Crystal record: Ca2Ti2SO5 (Fmm2)

This crystal was derived from CaTiO3 (I4/mcm) by replacing 16.7% of the O by S in an ordered pattern.

We optimised the atoms and lattice with plane-wave HSE06 in our DFT code, keeping the symmetry. We then ran G0W0@HSE06 (VASP) on the result. For comparison we relaxed it with r2SCAN (our DFT code).

Computing times, on virtual CPUs of a shared Intel Xeon server
Method | k-points | One run
HSE06 (our DFT code) | 8×8×8 | 4.3 min on 12 CPUs
r2SCAN (our DFT code) | 8×8×8 | 3 min on 1 CPU
r2SCAN+D3(BJ) (our DFT code) | 8×8×8 | 3.9 min on 2 CPUs
G0W0@HSE06 (VASP) | 3×3×3 | not given
evGW0@r2SCAN (VASP) | 3×3×3 | not given
G0W0+BSE (VASP) | 6×6×6 | not given
One run is the wall time to compute the 10-atom cell from scratch, at fixed geometry with those k-points, plus any analysis of its bands, orbitals and charges, which differs between methods. The time of a method with +BSE in its name includes its semilocal bands and screening, but not the run whose gap it borrows.

The cell's proportions changed by 32% as it relaxed. The G0W0@HSE06 gap is rough, as its basis and k-mesh aren't fully converged. The formation energy's elemental references include the S8 molecule.

The crystal is orthorhombic (Fmm2). Its primitive cell in POSCAR format:
Ca2Ti2SO5
1.0
0 3.5323 -4.2787
0 3.5323 4.2787
4.6359 -3.5323 0
S O Ca Ti
1 5 2 2
Direct
0.8279 0.3279 0.1559
0.2906 0.1177 0.4083
0.6177 0.7906 0.4083
0.1968 0.6968 0.8936
0.6993 0.6993 0.8986
0.1993 0.1993 0.8986
0.3279 0.8279 0.6194
0.7915 0.2915 0.6194
0.4867 0.5623 0.049
0.0623 0.9867 0.049

Method | Band gap (eV) | Formation energy (eV/atom) | Volume per atom (Å³) | Harmonic-mean hole mass (m_e)
HSE06 | 3.71 | −3.003 | 14.01 | n/a
G0W0@HSE06 | 4.93 | n/a | n/a | n/a
r2SCAN | 2.65 | −3.146 | 13.99 | 2.94

In HSE06 the gap is nearly direct. The self-consistent evGW0@r2SCAN in the program VASP gives a band gap of 5.07 eV. Excitons were added by the Bethe-Salpeter equation (G0W0+BSE, in VASP), on r2SCAN bands moved rigidly to the gap of G0W0@HSE06. In tests, such excitons' binding energies lay 10 to 90% above those of published calculations. The ions are held still. In a polar crystal their screening weakens the real binding, at times severalfold if it is well under 1 eV. The equation's k-mesh and limited bands can put its refractive index 5% off, or 10% near the absorption edge. Too narrow a borrowed gap puts the excitons too low by as much, and an index too high. In G0W0+BSE, the lowest direct exciton's binding energy is 0.77 eV, the lowest bright exciton's energy is 4.16 eV and the mean refractive index at 589 nm is 2.11. The binding energy counts from the smallest direct gap, and that exciton is bright.

At 0 K, the machine-learned potential MACE-MPA-0 finds no imaginary vibration in a supercell of 80 atoms.